Relaxed structures: HgZnSe2

In HgZnSe2, one Zn atom in 8 was replaced by B, Al or Ag. All runs used one cell of 32 atoms, in which the atoms and the lattice relaxed.

B substituting for Zn in HgZnSe2 (P-4m2), 1 in 8, relaxed in r2SCAN (our DFT code):
{"group": "I-42m", "cell": {"a": 11.639, "c": 12.075}, "sites": [["B", "2b", 0, 0, 0.5], ["Hg", "16j", 0.0024, 0.2449, 0.2507], ["Se", "8i", 0.1068, 0.1068, 0.5983], ["Se", "8i", 0.1292, 0.1292, 0.1065], ["Se", "16j", 0.1246, 0.3749, 0.8861], ["Zn", "2a", 0, 0, 0], ["Zn", "4c", 0, 0.5, 0], ["Zn", "8i", 0.2425, 0.2425, 0.4946]]}

B substituting for Zn in HgZnSe2 (P-4m2), 1 in 8, relaxed in PBEsol (our DFT code):
{"group": "I-42m", "cell": {"a": 11.579, "c": 11.937}, "sites": [["B", "2b", 0, 0, 0.5], ["Hg", "16j", 0.0029, 0.2446, 0.2512], ["Se", "8i", 0.1069, 0.1069, 0.5988], ["Se", "8i", 0.1292, 0.1292, 0.1066], ["Se", "16j", 0.1241, 0.3744, 0.8856], ["Zn", "2a", 0, 0, 0], ["Zn", "4c", 0, 0.5, 0], ["Zn", "8i", 0.2423, 0.2423, 0.4947]]}

B substituting for Zn in HgZnSe2 (P-4m2), 1 in 8, relaxed in BEEF-vdW (VASP):
{"group": "I-42m", "cell": {"a": 11.887, "c": 12.373}, "sites": [["B", "2b", 0, 0, 0.5], ["Hg", "16j", 0.004, 0.2447, 0.2511], ["Se", "8i", 0.1053, 0.1053, 0.5969], ["Se", "8i", 0.1294, 0.1294, 0.1058], ["Se", "16j", 0.1241, 0.3745, 0.8865], ["Zn", "2a", 0, 0, 0], ["Zn", "4c", 0, 0.5, 0], ["Zn", "8i", 0.2417, 0.2417, 0.4939]]}

B substituting for Zn in HgZnSe2 (P-4m2), 1 in 8, relaxed in HSE06 (our DFT code):
{"group": "I-42m", "cell": {"a": 11.7, "c": 12.032}, "sites": [["B", "2b", 0, 0, 0.5], ["Hg", "16j", 0.0033, 0.2449, 0.2514], ["Se", "8i", 0.1059, 0.1059, 0.5986], ["Se", "8i", 0.129, 0.129, 0.1079], ["Se", "16j", 0.1241, 0.3743, 0.8849], ["Zn", "2a", 0, 0, 0], ["Zn", "4c", 0, 0.5, 0], ["Zn", "8i", 0.2426, 0.2426, 0.4944]]}

Al substituting for Zn in HgZnSe2 (P-4m2), 1 in 8, relaxed in r2SCAN (our DFT code):
{"group": "I-42m", "cell": {"a": 11.781, "c": 12.104}, "sites": [["Al", "2b", 0, 0, 0.5], ["Hg", "16j", 0.0044, 0.2518, 0.2474], ["Se", "8i", 0.1217, 0.1217, 0.6107], ["Se", "8i", 0.1261, 0.1261, 0.1089], ["Se", "16j", 0.1248, 0.375, 0.3886], ["Zn", "2a", 0, 0, 0], ["Zn", "4c", 0, 0.5, 0], ["Zn", "8i", 0.2488, 0.2488, 0.4973]]}

Al substituting for Zn in HgZnSe2 (P-4m2), 1 in 8, relaxed in PBEsol (our DFT code):
{"group": "I-42m", "cell": {"a": 11.725, "c": 11.972}, "sites": [["Al", "2b", 0, 0, 0.5], ["Hg", "16j", 0.0041, 0.2515, 0.2477], ["Se", "8i", 0.1226, 0.1226, 0.6118], ["Se", "8i", 0.126, 0.126, 0.1095], ["Se", "16j", 0.1248, 0.3751, 0.8881], ["Zn", "2a", 0, 0, 0], ["Zn", "4c", 0, 0.5, 0], ["Zn", "8i", 0.2491, 0.2491, 0.4971]]}

Al substituting for Zn in HgZnSe2 (P-4m2), 1 in 8, relaxed in BEEF-vdW (VASP):
{"group": "I-42m", "cell": {"a": 12.034, "c": 12.403}, "sites": [["Al", "2b", 0, 0, 0.5], ["Hg", "16j", 0.0049, 0.2513, 0.2477], ["Se", "8i", 0.1206, 0.1206, 0.6093], ["Se", "8i", 0.1264, 0.1264, 0.1081], ["Se", "16j", 0.1247, 0.3751, 0.8887], ["Zn", "2a", 0, 0, 0], ["Zn", "4c", 0, 0.5, 0], ["Zn", "8i", 0.2483, 0.2483, 0.4965]]}

Al substituting for Zn in HgZnSe2 (P-4m2), 1 in 8, relaxed in HSE06 (our DFT code):
{"group": "I-42m", "cell": {"a": 11.842, "c": 12.07}, "sites": [["Al", "2b", 0, 0, 0.5], ["Hg", "16j", 0.0039, 0.2513, 0.2476], ["Se", "8i", 0.1211, 0.1211, 0.6113], ["Se", "8i", 0.1262, 0.1262, 0.1103], ["Se", "16j", 0.1248, 0.375, 0.3871], ["Zn", "2a", 0, 0, 0], ["Zn", "4c", 0, 0.5, 0], ["Zn", "8i", 0.2488, 0.2488, 0.4969]]}

Ag substituting for Zn in HgZnSe2 (P-4m2), 1 in 8, relaxed in r2SCAN (our DFT code):
{"group": "I-42m", "cell": {"a": 11.82, "c": 11.964}, "sites": [["Ag", "2b", 0, 0, 0.5], ["Hg", "16j", 0.002, 0.2511, 0.7488], ["Se", "8i", 0.1227, 0.1227, 0.1145], ["Se", "8i", 0.1323, 0.1323, 0.6151], ["Se", "16j", 0.1249, 0.3747, 0.3897], ["Zn", "2a", 0, 0, 0], ["Zn", "4c", 0, 0.5, 0], ["Zn", "8i", 0.2462, 0.2462, 0.0024]]}

Ag substituting for Zn in HgZnSe2 (P-4m2), 1 in 8, relaxed in PBEsol (our DFT code):
{"group": "I-42m", "cell": {"a": 11.739, "c": 11.868}, "sites": [["Ag", "2b", 0, 0, 0.5], ["Hg", "16j", 0.0023, 0.2511, 0.7492], ["Se", "8i", 0.123, 0.123, 0.1148], ["Se", "8i", 0.131, 0.131, 0.6147], ["Se", "16j", 0.1246, 0.3744, 0.3892], ["Zn", "2a", 0, 0, 0], ["Zn", "4c", 0, 0.5, 0], ["Zn", "8i", 0.2467, 0.2467, 0.0025]]}

Ag substituting for Zn in HgZnSe2 (P-4m2), 1 in 8, relaxed in BEEF-vdW (VASP):
{"group": "I-42m", "cell": {"a": 12.089, "c": 12.262}, "sites": [["Ag", "2b", 0, 0, 0.5], ["Hg", "16j", 0.0025, 0.2513, 0.749], ["Se", "8i", 0.1226, 0.1226, 0.1142], ["Se", "8i", 0.1323, 0.1323, 0.6144], ["Se", "16j", 0.1248, 0.3745, 0.3903], ["Zn", "2a", 0, 0, 0], ["Zn", "4c", 0, 0.5, 0], ["Zn", "8i", 0.2461, 0.2461, 0.003]]}

Ag substituting for Zn in HgZnSe2 (P-4m2), 1 in 8, relaxed in HSE06 (our DFT code):
{"group": "I-42m", "cell": {"a": 11.888, "c": 11.931}, "sites": [["Ag", "2b", 0, 0, 0.5], ["Hg", "16j", 0.002, 0.251, 0.7487], ["Se", "8i", 0.1228, 0.1228, 0.1158], ["Se", "8i", 0.1322, 0.1322, 0.6162], ["Se", "16j", 0.1248, 0.3747, 0.3881], ["Zn", "2a", 0, 0, 0], ["Zn", "4c", 0, 0.5, 0], ["Zn", "8i", 0.2464, 0.2464, 0.0024]]}
